Relaxed structures: KCoCl3

Films of KCoCl3 with (10-10) faces were cut to different thicknesses. Each has the bulk's composition, and bare surfaces. Indices refer to the conventional cell of the ordered crystal (P63/mmc). The in-plane lattice was held at the bulk's, and all atoms relaxed.

KCoCl3 (P63/mmc), spin-polarized, relaxed in PBEsol:
{"group": "P6_3/mmc", "cell": {"a": 6.798, "c": 5.718}, "sites": [["Cl", "6h", 0.1617, 0.3234, 0.25], ["Co", "2a", 0, 0, 0], ["K", "2d", "1/3", "2/3", 0.75]]}

KCoCl3 (P63/mmc), spin-polarized, relaxed in r2SCAN:
{"group": "P6_3/mmc", "cell": {"a": 6.901, "c": 5.921}, "sites": [["Cl", "6h", 0.1618, 0.3237, 0.25], ["Co", "2a", 0, 0, 0], ["K", "2d", "1/3", "2/3", 0.75]]}

The (10-10) surface of KCoCl3 (P63/mmc), 5.9 Å film, spin-polarized, relaxed in HSE06:
10
Lattice="6.9874 0 0 0 6.0183 0 0 0 16.9251" pbc="T T F"
Cl 3.494 4.514 6.555
K 0 4.514 6.866
Cl 1.794 1.505 7.486
Cl 5.193 1.505 7.486
Co 3.494 0 8.463
Co 3.494 3.009 8.463
Cl 1.794 4.514 9.439
Cl 5.193 4.514 9.439
K 0 1.505 10.059
Cl 3.494 1.505 10.37

The (10-10) surface of KCoCl3 (P63/mmc), 5.9 Å film, spin-polarized, relaxed in PBEsol:
10
Lattice="6.7975 0 0 0 5.7178 0 0 0 16.9251" pbc="T T F"
Cl 3.399 4.288 6.591
K 0 4.288 6.9
Cl 1.739 1.429 7.462
Cl 5.058 1.429 7.462
Co 3.399 0 8.463
Co 3.399 2.859 8.463
Cl 1.739 4.288 9.463
Cl 5.058 4.288 9.463
K 0 1.429 10.025
Cl 3.399 1.429 10.334

The (10-10) surface of KCoCl3 (P63/mmc), 5.9 Å film, spin-polarized, relaxed in r2SCAN:
10
Lattice="6.9012 0 0 0 5.9212 0 0 0 16.9251" pbc="T T F"
Cl 3.451 4.441 6.55
K 0 4.441 6.864
Cl 1.759 1.48 7.478
Cl 5.142 1.48 7.478
Co 3.451 0 8.463
Co 3.451 2.961 8.463
Cl 1.759 4.441 9.447
Cl 5.142 4.441 9.447
K 0 1.48 10.061
Cl 3.451 1.48 10.375

The (10-10) surface of KCoCl3 (P63/mmc), 11.8 Å film, spin-polarized, relaxed in HSE06:
20
Lattice="6.9874 0 0 0 6.0183 0 0 0 22.8127" pbc="T T F"
Cl 3.494 4.514 6.439
K 0 4.514 6.828
Cl 1.775 1.505 7.438
Cl 5.213 1.505 7.438
Co 3.494 0.015 8.328
Co 3.494 2.994 8.328
Cl 1.835 4.514 9.356
Cl 5.152 4.514 9.356
Cl 3.494 1.505 10.288
K 0 1.505 10.438
K 3.494 4.514 12.374
Cl 0 4.514 12.524
Cl 1.658 1.505 13.457
Cl 5.329 1.505 13.457
Co 0 3.024 14.485
Co 0 6.003 14.485
Cl 1.719 4.514 15.374
Cl 5.268 4.514 15.374
K 3.494 1.505 15.985
Cl 0 1.505 16.374

The (10-10) surface of KCoCl3 (P63/mmc), 11.8 Å film, spin-polarized, relaxed in PBEsol:
20
Lattice="6.7975 0 0 0 5.7178 0 0 0 22.8127" pbc="T T F"
Cl 3.399 4.288 6.596
K 0 4.288 6.926
Cl 1.696 1.429 7.474
Cl 5.102 1.429 7.474
Co 3.399 0.088 8.417
Co 3.399 2.77 8.417
Cl 1.789 4.288 9.428
Cl 5.008 4.288 9.428
Cl 3.399 1.429 10.363
K 0 1.429 10.452
Cl 0 4.288 12.45
K 3.399 4.288 12.36
Cl 1.61 1.429 13.385
Cl 5.188 1.429 13.385
Co 0 2.947 14.396
Co 0 5.629 14.396
Cl 1.703 4.288 15.339
Cl 5.094 4.288 15.339
K 3.399 1.429 15.887
Cl 0 1.429 16.217

The (10-10) surface of KCoCl3 (P63/mmc), 11.8 Å film, spin-polarized, relaxed in r2SCAN:
20
Lattice="6.9012 0 0 0 5.9212 0 0 0 22.8127" pbc="T T F"
Cl 3.451 4.441 6.474
K 0 4.441 6.858
Cl 1.739 1.48 7.471
Cl 5.162 1.48 7.471
Co 3.451 0.013 8.37
Co 3.451 2.948 8.37
Cl 1.795 4.441 9.398
Cl 5.106 4.441 9.398
Cl 3.451 1.48 10.33
K 0 1.48 10.442
K 3.451 4.441 12.371
Cl 0 4.441 12.482
Cl 1.656 1.48 13.415
Cl 5.245 1.48 13.415
Co 0 2.974 14.442
Co 0 5.908 14.442
Cl 1.711 4.441 15.342
Cl 5.19 4.441 15.342
K 3.451 1.48 15.955
Cl 0 1.48 16.339

The (10-10) surface of KCoCl3 (P63/mmc), 17.7 Å film, spin-polarized, relaxed in HSE06:
30
Lattice="6.9874 0 0 0 6.0183 0 0 0 28.7003" pbc="T T F"
Cl 3.494 4.514 6.372
K 0 4.514 6.763
Cl 1.775 1.505 7.372
Cl 5.213 1.505 7.372
Co 3.494 0.015 8.262
Co 3.494 2.994 8.262
Cl 1.837 4.514 9.288
Cl 5.151 4.514 9.288
Cl 3.494 1.505 10.222
K 0 1.505 10.355
K 3.494 4.514 12.328
Cl 0 4.514 12.413
Cl 1.677 1.505 13.405
Cl 5.31 1.505 13.405
Co 0 0 14.35
Co 0 3.009 14.35
Cl 1.677 4.514 15.295
Cl 5.31 4.514 15.295
Cl 0 1.505 16.288
K 3.494 1.505 16.372
K 0 4.514 18.346
Cl 3.494 4.514 18.479
Cl 1.837 1.505 19.413
Cl 5.151 1.505 19.413
Co 3.494 3.024 20.438
Co 3.494 6.003 20.438
Cl 1.775 4.514 21.328
Cl 5.213 4.514 21.328
K 0 1.505 21.938
Cl 3.494 1.505 22.328

The (10-10) surface of KCoCl3 (P63/mmc), 17.7 Å film, spin-polarized, relaxed in PBEsol:
30
Lattice="6.7975 0 0 0 5.7178 0 0 0 28.7003" pbc="T T F"
Cl 3.399 4.288 6.595
K 0 4.288 6.926
Cl 1.696 1.429 7.474
Cl 5.102 1.429 7.474
Co 3.399 0.088 8.417
Co 3.399 2.771 8.417
Cl 1.79 4.288 9.427
Cl 5.007 4.288 9.427
Cl 3.399 1.429 10.362
K 0 1.429 10.453
Cl 0 4.288 12.446
K 3.399 4.288 12.388
Cl 1.65 1.429 13.397
Cl 5.148 1.429 13.397
Co 0 0 14.35
Co 0 2.859 14.35
Cl 1.65 4.288 15.303
Cl 5.148 4.288 15.303
Cl 0 1.429 16.255
K 3.399 1.429 16.313
K 0 4.288 18.247
Cl 3.399 4.288 18.338
Cl 1.79 1.429 19.273
Cl 5.007 1.429 19.273
Co 3.399 2.946 20.283
Co 3.399 5.63 20.283
Cl 1.696 4.288 21.226
Cl 5.102 4.288 21.226
K 0 1.429 21.774
Cl 3.399 1.429 22.106

The (10-10) surface of KCoCl3 (P63/mmc), 17.7 Å film, spin-polarized, relaxed in r2SCAN:
30
Lattice="6.9012 0 0 0 5.9212 0 0 0 28.7003" pbc="T T F"
Cl 3.451 4.441 6.431
K 0 4.441 6.815
Cl 1.739 1.48 7.431
Cl 5.162 1.48 7.431
Co 3.451 0.013 8.33
Co 3.451 2.948 8.33
Cl 1.795 4.441 9.355
Cl 5.106 4.441 9.355
Cl 3.451 1.48 10.292
K 0 1.48 10.394
Cl 0 4.441 12.409
K 3.451 4.441 12.354
Cl 1.676 1.48 13.403
Cl 5.226 1.48 13.403
Co 0 0 14.35
Co 0 2.961 14.35
Cl 1.676 4.441 15.297
Cl 5.226 4.441 15.297
Cl 0 1.48 16.291
K 3.451 1.48 16.347
K 0 4.441 18.306
Cl 3.451 4.441 18.409
Cl 1.795 1.48 19.345
Cl 5.106 1.48 19.345
Co 3.451 2.973 20.37
Co 3.451 5.908 20.37
Cl 1.739 4.441 21.27
Cl 5.162 4.441 21.27
K 0 1.48 21.886
Cl 3.451 1.48 22.269
